Relaxed structures: Ta3Nb2Fe

Films of Ta3Nb2Fe were cut with (010) or (100) faces. Each has the bulk's composition, and bare surfaces. Indices refer to the conventional cell of the ordered crystal (Cmmm). The in-plane lattice was held at the bulk's, and all atoms relaxed.

The (010) surface of Ta3Nb2Fe (Cmmm), 13.5 Å film, spin-polarized, relaxed in r2SCAN:
12
Lattice="3.2551 0 0 0 4.55 0 0 0 24.3033" pbc="T T F"
Ta 1.628 2.275 6.49
Nb 0 0 6.646
Fe 1.628 0 8.734
Ta 0 2.275 8.711
Nb 0 0 10.91
Ta 1.628 2.275 11.026
Ta 1.628 0 13.278
Nb 0 2.275 13.394
Ta 0 0 15.592
Fe 1.628 2.275 15.569
Nb 0 2.275 17.657
Ta 1.628 0 17.813

The (010) surface of Ta3Nb2Fe (Cmmm), 13.5 Å film, spin-polarized, relaxed in PBEsol:
12
Lattice="3.2023 0 0 0 4.5114 0 0 0 24.3033" pbc="T T F"
Ta 1.601 2.256 6.541
Nb 0 0 6.727
Fe 1.601 0 8.75
Ta 0 2.256 8.75
Nb 0 0 10.919
Ta 1.601 2.256 11.024
Ta 1.601 0 13.279
Nb 0 2.256 13.384
Ta 0 0 15.553
Fe 1.601 2.256 15.553
Nb 0 2.256 17.576
Ta 1.601 0 17.763

The (100) surface of Ta3Nb2Fe (Cmmm), 9.0 Å film, spin-polarized, relaxed in r2SCAN:
24
Lattice="3.2551 0 0 0 13.6778 0 0 0 19.7667" pbc="T T F"
Ta 1.628 4.55 6.439
Ta 1.628 9.128 6.439
Nb 0 2.235 6.495
Nb 0 11.443 6.495
Ta 0 6.839 6.596
Fe 1.628 0 6.801
Ta 1.628 2.329 8.734
Nb 0 4.663 8.711
Fe 1.628 6.839 8.746
Nb 0 9.015 8.711
Ta 1.628 11.348 8.734
Ta 0 0 8.779
Fe 1.628 0 11.021
Ta 1.628 4.51 11.032
Ta 0 6.839 10.988
Ta 1.628 9.168 11.032
Nb 0 2.176 11.056
Nb 0 11.502 11.056
Fe 1.628 6.839 12.966
Ta 0 0 13.171
Ta 1.628 2.289 13.328
Nb 0 4.604 13.271
Nb 0 9.074 13.271
Ta 1.628 11.389 13.328

The (100) surface of Ta3Nb2Fe (Cmmm), 9.0 Å film, spin-polarized, relaxed in PBEsol:
24
Lattice="3.2023 0 0 0 13.5477 0 0 0 19.7667" pbc="T T F"
Ta 1.601 4.454 6.44
Ta 1.601 9.093 6.44
Nb 0 2.066 6.541
Nb 0 11.481 6.541
Ta 0 6.774 6.61
Fe 1.601 0 6.93
Nb 0 4.587 8.678
Fe 1.601 6.774 8.679
Nb 0 8.961 8.678
Ta 1.601 2.281 8.786
Ta 1.601 11.267 8.786
Ta 0 0 8.854
Ta 0 6.774 10.912
Ta 1.601 4.493 10.981
Ta 1.601 9.055 10.981
Fe 1.601 0 11.088
Nb 0 2.187 11.089
Nb 0 11.36 11.089
Fe 1.601 6.774 12.837
Ta 0 0 13.157
Nb 0 4.708 13.226
Nb 0 8.84 13.226
Ta 1.601 2.319 13.326
Ta 1.601 11.228 13.326
